Tetragonal PtPd2In from first principles

The starting structure is a calculated one from the Alexandria database (agm001218868).

We optimised the atoms and lattice with plane-wave r2SCAN in VASP, keeping the symmetry. We then ran all-electron LDA (VWN) (FLEUR) on the result. For comparison we relaxed it with PBEsol (VASP) and the machine-learned potential PET-OMat-S.

Computing times, on virtual CPUs of a shared Intel Xeon server
Method | k-points | One run
r2SCAN (VASP) | 10×10×10 | not given
r2SCAN (GPAW) | 10×10×10 | 3.4 min on 6 CPUs
PBEsol (VASP) | 10×10×10 | not given
LDA (VWN) (FLEUR) | 10×10×10 | not given
rSCAN (VASP) | 10×10×10 | not given
TM (VASP) | 10×10×10 | not given
PET-OMat-S | n/a | under 1 s on 1 CPU
PBEsol+DMFT (w2dynamics) | 10×8×8 | not given
One run is the wall time to compute the 4-atom cell from scratch, at fixed geometry with those k-points, plus any analysis of its bands, orbitals and charges, which differs between methods. DMFT's k-points and times are for primitive cells, which can have fewer atoms, and one run covers its bands and all the iterations of its loop.

The density of states is a broadened average over interpolated bands, and can be 20% or more from the value at the Fermi level itself.

data_PtPd2In
_symmetry_space_group_name_H-M 'P4/mmm'
_symmetry_Int_Tables_number 123
_cell_length_a 4.039
_cell_length_b 4.039
_cell_length_c 3.95
_cell_angle_alpha 90
_cell_angle_beta 90
_cell_angle_gamma 90
loop_
_atom_site_label
_atom_site_fract_x
_atom_site_fract_y
_atom_site_fract_z
Pd1 0 0.5 0.5
In1 0.5 0.5 0
Pt1 0 0 0

Formation energy (eV/atom): r2SCAN gives −0.462, PBEsol gives −0.423, PET-OMat-S gives −0.425
Bulk modulus (GPa): PBEsol gives 191, PET-OMat-S gives 156
Density of states within 0.4 eV of E_F (states/eV per atom): r2SCAN gives 0.73, PBEsol gives 0.76, LDA (VWN) gives 0.79
Shear modulus (GPa): PBEsol gives 58, PET-OMat-S gives 43

At 0 K, PBEsol finds no imaginary vibration at the zone centre.